Relaxed structures: SrY4In5

Films of SrY4In5 with (110) faces were cut to different thicknesses. Each has the bulk's composition, and bare surfaces. The in-plane lattice was held at the bulk's, and all atoms relaxed.

SrY4In5 (P4/mmm), relaxed in PBEsol:
{"group": "P4/mmm", "cell": {"a": 3.764, "c": 18.796}, "sites": [["In", "1d", 0.5, 0.5, 0.5], ["In", "2h", 0.5, 0.5, 0.1159], ["In", "2h", 0.5, 0.5, 0.3077], ["Sr", "1a", 0, 0, 0], ["Y", "2g", 0, 0, 0.2102], ["Y", "2g", 0, 0, 0.4037]]}

The (110) surface of SrY4In5 (P4/mmm), 5.3 Å film, relaxed in r2SCAN:
20
Lattice="19.0021 0 0 0 5.404 0 0 0 15.655" pbc="T T F"
Sr 0 2.702 6.209
Y 4.176 2.702 6.348
Y 7.638 2.702 6.331
Y 11.365 2.702 6.331
Y 14.826 2.702 6.348
In 5.893 0 6.383
In 13.109 0 6.383
In 2.37 0 6.712
In 9.501 0 6.652
In 16.632 0 6.712
In 2.37 2.702 8.943
In 16.632 2.702 8.943
In 9.501 2.702 9.003
Y 4.176 0 9.307
Y 7.638 0 9.324
Y 11.365 0 9.324
Y 14.826 0 9.307
In 5.893 2.702 9.272
In 13.109 2.702 9.272
Sr 0 0 9.446

The (110) surface of SrY4In5 (P4/mmm), 5.3 Å film, relaxed in PBEsol:
20
Lattice="18.7965 0 0 0 5.3233 0 0 0 15.655" pbc="T T F"
Sr 0 2.662 6.222
Y 4.112 2.662 6.325
Y 7.572 2.662 6.321
Y 11.224 2.662 6.321
Y 14.685 2.662 6.325
In 5.834 0 6.491
In 12.962 0 6.491
In 2.346 0 6.744
In 9.398 0 6.689
In 16.45 0 6.744
In 2.346 2.662 8.911
In 16.45 2.662 8.911
In 9.398 2.662 8.966
In 5.834 2.662 9.164
In 12.962 2.662 9.164
Y 4.112 0 9.33
Y 7.572 0 9.334
Y 11.224 0 9.334
Y 14.685 0 9.33
Sr 0 0 9.433

The (110) surface of SrY4In5 (P4/mmm), 8.0 Å film, relaxed in r2SCAN:
30
Lattice="19.0021 0 0 0 5.404 0 0 0 18.3099" pbc="T T F"
Sr 0 2.702 6.099
In 5.849 0 6.246
In 9.501 0 6.238
In 13.153 0 6.246
Y 7.708 2.702 6.382
Y 11.294 2.702 6.382
In 2.382 0 6.463
In 16.62 0 6.463
Y 4.082 2.702 6.63
Y 14.921 2.702 6.63
Sr 0 0 9.155
Y 4.073 0 9.155
Y 7.717 0 9.155
Y 11.285 0 9.155
Y 14.929 0 9.155
In 2.061 2.702 9.155
In 6.003 2.702 9.155
In 9.501 2.702 9.155
In 12.999 2.702 9.155
In 16.941 2.702 9.155
Y 4.082 2.702 11.68
Y 14.921 2.702 11.68
In 2.382 0 11.847
In 16.62 0 11.847
Y 7.708 2.702 11.928
Y 11.294 2.702 11.928
In 5.849 0 12.064
In 9.501 0 12.072
In 13.153 0 12.064
Sr 0 2.702 12.211

The (110) surface of SrY4In5 (P4/mmm), 8.0 Å film, relaxed in PBEsol:
30
Lattice="18.7965 0 0 0 5.3233 0 0 0 18.3099" pbc="T T F"
Sr 0 2.662 6.16
In 5.812 0 6.333
In 9.398 0 6.287
In 12.985 0 6.333
Y 7.635 2.662 6.431
Y 11.162 2.662 6.431
In 2.334 0 6.518
In 16.462 0 6.518
Y 4.037 2.662 6.657
Y 14.759 2.662 6.657
Sr 0 0 9.155
Y 4.03 0 9.155
Y 7.642 0 9.155
Y 11.155 0 9.155
Y 14.766 0 9.155
In 2.041 2.662 9.155
In 5.933 2.662 9.155
In 9.398 2.662 9.155
In 12.863 2.662 9.155
In 16.756 2.662 9.155
Y 4.037 2.662 11.653
Y 14.759 2.662 11.653
In 2.334 0 11.792
In 16.462 0 11.792
Y 7.635 2.662 11.879
Y 11.162 2.662 11.879
In 5.812 0 11.977
In 9.398 0 12.023
In 12.985 0 11.977
Sr 0 2.662 12.15

The (110) surface of SrY4In5 (P4/mmm), 10.6 Å film, relaxed in r2SCAN:
40
Lattice="19.0021 0 0 0 5.404 0 0 0 20.9649" pbc="T T F"
Sr 0 2.702 6.023
In 5.811 0 6.359
In 9.501 0 6.375
In 13.191 0 6.359
Y 7.674 2.702 6.387
Y 11.328 2.702 6.387
In 2.392 0 6.476
In 16.61 0 6.476
Y 4.064 2.702 6.523
Y 14.938 2.702 6.523
In 2.053 2.702 9.021
In 16.949 2.702 9.021
Sr 0 0 9.096
Y 7.666 0 9.149
Y 11.336 0 9.149
In 5.883 2.702 9.106
In 9.501 2.702 9.077
In 13.119 2.702 9.106
Y 3.94 0 9.281
Y 15.062 0 9.281
Y 3.94 2.702 11.684
Y 15.062 2.702 11.684
Y 7.666 2.702 11.816
Y 11.336 2.702 11.816
In 2.053 0 11.944
In 5.883 0 11.859
In 9.501 0 11.888
In 13.119 0 11.859
In 16.949 0 11.944
Sr 0 2.702 11.869
Y 4.064 0 14.442
Y 14.938 0 14.442
In 2.392 2.702 14.489
In 16.61 2.702 14.489
Y 7.674 0 14.578
Y 11.328 0 14.578
In 5.811 2.702 14.606
In 9.501 2.702 14.589
In 13.191 2.702 14.606
Sr 0 0 14.942

The (110) surface of SrY4In5 (P4/mmm), 10.6 Å film, relaxed in PBEsol:
40
Lattice="18.7965 0 0 0 5.3233 0 0 0 20.9649" pbc="T T F"
Sr 0 2.662 6.096
Y 7.586 2.662 6.402
Y 11.211 2.662 6.402
In 5.771 0 6.476
In 9.398 0 6.504
In 13.025 0 6.476
Y 4.018 2.662 6.536
Y 14.778 2.662 6.536
In 2.346 0 6.576
In 16.451 0 6.576
In 2.038 2.662 9.007
In 9.398 2.662 9.044
In 16.759 2.662 9.007
In 5.816 2.662 9.082
In 12.981 2.662 9.082
Sr 0 0 9.154
Y 7.587 0 9.213
Y 11.209 0 9.213
Y 3.913 0 9.319
Y 14.883 0 9.319
Y 3.913 2.662 11.646
Y 14.883 2.662 11.646
Sr 0 2.662 11.81
Y 7.587 2.662 11.752
Y 11.209 2.662 11.752
In 5.816 0 11.882
In 9.398 0 11.921
In 12.981 0 11.882
In 2.038 0 11.958
In 16.759 0 11.958
Y 4.018 0 14.428
Y 14.778 0 14.428
In 2.346 2.662 14.389
In 16.451 2.662 14.389
In 5.771 2.662 14.489
In 9.398 2.662 14.461
In 13.025 2.662 14.489
Y 7.586 0 14.563
Y 11.211 0 14.563
Sr 0 0 14.869
